Relaxed structures: Sc4InAl2N7

Hydrostatic pressure was applied to Sc4InAl2N7. The atoms and the lattice relaxed at each pressure.

Sc4InAl2N7 (R-3m), relaxed in PBEsol (VASP):
{"group": "R-3m", "cell": {"a": 3.111, "c": 53.04}, "sites": [["Al", "6c", 0, 0, 0.1449], ["In", "3a", 0, 0, 0], ["N", "3b", 0, 0, 0.5], ["N", "6c", 0, 0, 0.0747], ["N", "6c", 0, 0, 0.2095], ["N", "6c", 0, 0, 0.3596], ["Sc", "6c", 0, 0, 0.2833], ["Sc", "6c", 0, 0, 0.4326]]}

Sc4InAl2N7 (R-3m), at 1.5 GPa, relaxed in r2SCAN (VASP):
{"group": "R-3m", "cell": {"a": 3.117, "c": 53.228}, "sites": [["Al", "6c", 0, 0, 0.1451], ["In", "3a", 0, 0, 0], ["N", "3b", 0, 0, 0.5], ["N", "6c", 0, 0, 0.0748], ["N", "6c", 0, 0, 0.2092], ["N", "6c", 0, 0, 0.3595], ["Sc", "6c", 0, 0, 0.2832], ["Sc", "6c", 0, 0, 0.4328]]}

Sc4InAl2N7 (R-3m), at 1.5 GPa, relaxed in PBEsol (VASP):
{"group": "R-3m", "cell": {"a": 3.104, "c": 52.922}, "sites": [["Al", "6c", 0, 0, 0.1449], ["In", "3a", 0, 0, 0], ["N", "3b", 0, 0, 0.5], ["N", "6c", 0, 0, 0.0747], ["N", "6c", 0, 0, 0.2095], ["N", "6c", 0, 0, 0.3596], ["Sc", "6c", 0, 0, 0.2833], ["Sc", "6c", 0, 0, 0.4327]]}

Sc4InAl2N7 (R-3m), at 3 GPa, relaxed in r2SCAN (VASP):
{"group": "R-3m", "cell": {"a": 3.11, "c": 53.114}, "sites": [["Al", "6c", 0, 0, 0.1451], ["In", "3a", 0, 0, 0], ["N", "3b", 0, 0, 0.5], ["N", "6c", 0, 0, 0.0748], ["N", "6c", 0, 0, 0.2092], ["N", "6c", 0, 0, 0.3595], ["Sc", "6c", 0, 0, 0.2832], ["Sc", "6c", 0, 0, 0.4328]]}

Sc4InAl2N7 (R-3m), at 3 GPa, relaxed in PBEsol (VASP):
{"group": "R-3m", "cell": {"a": 3.098, "c": 52.805}, "sites": [["Al", "6c", 0, 0, 0.1449], ["In", "3a", 0, 0, 0], ["N", "3b", 0, 0, 0.5], ["N", "6c", 0, 0, 0.0747], ["N", "6c", 0, 0, 0.2095], ["N", "6c", 0, 0, 0.3596], ["Sc", "6c", 0, 0, 0.2833], ["Sc", "6c", 0, 0, 0.4327]]}

Sc4InAl2N7 (R-3m), at 4.5 GPa, relaxed in r2SCAN (VASP):
{"group": "R-3m", "cell": {"a": 3.103, "c": 53.003}, "sites": [["Al", "6c", 0, 0, 0.1451], ["In", "3a", 0, 0, 0], ["N", "3b", 0, 0, 0.5], ["N", "6c", 0, 0, 0.0748], ["N", "6c", 0, 0, 0.2091], ["N", "6c", 0, 0, 0.3595], ["Sc", "6c", 0, 0, 0.2832], ["Sc", "6c", 0, 0, 0.4329]]}

Sc4InAl2N7 (R-3m), at 4.5 GPa, relaxed in PBEsol (VASP):
{"group": "R-3m", "cell": {"a": 3.091, "c": 52.693}, "sites": [["Al", "6c", 0, 0, 0.1449], ["In", "3a", 0, 0, 0], ["N", "3b", 0, 0, 0.5], ["N", "6c", 0, 0, 0.0748], ["N", "6c", 0, 0, 0.2094], ["N", "6c", 0, 0, 0.3597], ["Sc", "6c", 0, 0, 0.2832], ["Sc", "6c", 0, 0, 0.4327]]}
